Relaxed structures: SnSe2

In SnSe2, every Sn atom was replaced by Ti, Ge or Hf. Each began in the structure of SnSe2, and the atoms and the lattice relaxed within its symmetry.

SnSe2 (P-3m1), relaxed in PBE+D3(BJ) (VASP):
{"group": "P-3m1", "cell": {"a": 3.841, "c": 6.002}, "sites": [["Se", "2d", "1/3", "2/3", 0.2657], ["Sn", "1a", 0, 0, 0]]}

SnSe2 (P-3m1), relaxed in LDA (GPAW):
{"group": "P-3m1", "cell": {"a": 3.798, "c": 5.855}, "sites": [["Se", "2d", "1/3", "2/3", 0.2691], ["Sn", "1a", 0, 0, 0]]}

GeSe2 (P-3m1), relaxed in LDA (GPAW):
{"group": "P-3m1", "cell": {"a": 3.566, "c": 5.792}, "sites": [["Ge", "1a", 0, 0, 0], ["Se", "2d", "1/3", "2/3", 0.2592]]}

TiSe2 (P-3m1), held on the lattice of SnSe2, relaxed in PBE+D3(BJ) (VASP):
{"group": "P-3m1", "cell": {"a": 3.841, "c": 6.004}, "sites": [["Se", "2d", "1/3", "2/3", 0.2358], ["Ti", "1a", 0, 0, 0]]}

TiSe2 (P-3m1), held on the lattice of SnSe2, relaxed in LDA (GPAW):
{"group": "P-3m1", "cell": {"a": 3.798, "c": 5.862}, "sites": [["Se", "2d", "1/3", "2/3", 0.237], ["Ti", "1a", 0, 0, 0]]}
